Relaxed structures: PdPtBi2O8

Biaxial strain was applied to PdPtBi2O8 in the (100) plane. Positive strain is tensile. Indices refer to the conventional cell of the ordered crystal (P2/m). The atoms and the rest of the lattice relaxed, so that the only stress is the imposed one.

PdPtBi2O8 (P2/m), -1% biaxial strain in the (100) plane, relaxed in PBEsol (VASP) (doubtful: the cells may differ in a second way, such as a distortion that only some of them made, so their differences needn't come from the stated change):
{"group": "P2/m", "cell": {"a": 4.795, "b": 6.603, "c": 4.858, "beta": 90.55}, "sites": [["Bi", "2i", 0, 0.2488, 0], ["O", "2m", 0.229, 0, 0.1906], ["O", "2n", 0.2333, 0.5, 0.1898], ["O", "4o", 0.2999, 0.2521, 0.6484], ["Pd", "1g", 0.5, 0, 0.5], ["Pt", "1h", 0.5, 0.5, 0.5]]}

PdPtBi2O8 (P2/m), +0.5% biaxial strain in the (100) plane, relaxed in PBEsol (VASP):
{"group": "P2/m", "cell": {"a": 4.731, "b": 6.703, "c": 4.867, "beta": 90.68}, "sites": [["Bi", "2i", 0, 0.2488, 0], ["O", "2m", 0.2255, 0, 0.1915], ["O", "2n", 0.2292, 0.5, 0.1907], ["O", "4o", 0.3025, 0.253, 0.6503], ["Pd", "1g", 0.5, 0, 0.5], ["Pt", "1h", 0.5, 0.5, 0.5]]}

PdPtBi2O8 (P2/m), +1% biaxial strain in the (100) plane, relaxed in PBEsol (VASP):
{"group": "P2/m", "cell": {"a": 4.697, "b": 6.736, "c": 4.892, "beta": 90.73}, "sites": [["Bi", "2i", 0, 0.2488, 0], ["O", "2m", 0.2243, 0, 0.1921], ["O", "2n", 0.2278, 0.5, 0.1916], ["O", "4o", 0.3034, 0.2533, 0.6511], ["Pd", "1g", 0.5, 0, 0.5], ["Pt", "1h", 0.5, 0.5, 0.5]]}

PdPtBi2O8 (P2/m), +1% biaxial strain in the (100) plane, other dimensions held, relaxed in PBEsol (VASP):
{"group": "P2/m", "cell": {"a": 4.765, "b": 6.736, "c": 4.892, "beta": 90.64}, "sites": [["Bi", "2i", 0, 0.2488, 0], ["O", "2m", 0.2203, 0, 0.1965], ["O", "2n", 0.2239, 0.5, 0.1969], ["O", "4o", 0.3091, 0.2533, 0.6561], ["Pd", "1g", 0.5, 0, 0.5], ["Pt", "1h", 0.5, 0.5, 0.5]]}
